Na2SrPbS4 (I-42m)

This crystal was modelled from Li2SrGeS4 (I-42m) by replacing Li by Na, then replacing Ge by Pb.

r2SCAN: meta-GGA DFT (VASP), gave the structure
HSE06@PBE: hybrid DFT (GPAW), at the r2SCAN geometry
PBEsol: plane-wave DFT (Quantum ESPRESSO), relaxed for itself
PET-MAD-S 1.6: machine-learned potential, relaxed for itself

Computing times, on virtual CPUs of a shared Intel Xeon server
Method | k-points | One run
r2SCAN (VASP) | 5×5×5 | not given
r2SCAN (GPAW) | 5×5×5 | 5.2 min on 2 CPUs
PBEsol (Quantum ESPRESSO) | 5×5×5 | not given
MS2 (GPAW) | 5×5×5 | 6.7 min on 2 CPUs
HSE06@PBE (GPAW) | 3×3×3 | 2.6 min on 2 CPUs
PET-MAD-S 1.6 | n/a | under 1 s on 1 CPU
One run is the wall time to compute the 8-atom cell from scratch, at fixed geometry with those k-points, plus any analysis of its bands, orbitals and charges, which differs between methods.

Spin-orbit coupling is left out of the properties listed below, though the crystal holds Pb. The formation energy's elemental references include the S8 molecule.

data_Na2SrPbS4
_symmetry_space_group_name_H-M 'I-42m'
_symmetry_Int_Tables_number 121
_cell_length_a 7.357
_cell_length_b 7.357
_cell_length_c 7.689
_cell_angle_alpha 90
_cell_angle_beta 90
_cell_angle_gamma 90
loop_
_atom_site_label
_atom_site_fract_x
_atom_site_fract_y
_atom_site_fract_z
Na1 0 0.5 0.25
S1 0.305 0.305 0.1894
Pb1 0 0 0.5
Sr1 0 0 0

Band gap (eV): r2SCAN gives 2.06, HSE06@PBE gives 2.68, PBEsol gives 1.64
Formation energy (eV/atom): r2SCAN gives −1.195, PBEsol gives −1.000, PET-MAD-S 1.6 gives −1.213
Volume per atom (Å³): r2SCAN gives 26.01, PBEsol gives 25.45, PET-MAD-S 1.6 gives 26.14
Bulk modulus (GPa): PET-MAD-S 1.6 gives 30
Harmonic-mean hole mass (m_e): r2SCAN gives 1.32

In r2SCAN the valence edge is mainly S p; the conduction edge is mainly S p and Pb s.

At 0 K, PET-MAD-S 1.6 finds a vibration that is very soft or unstable.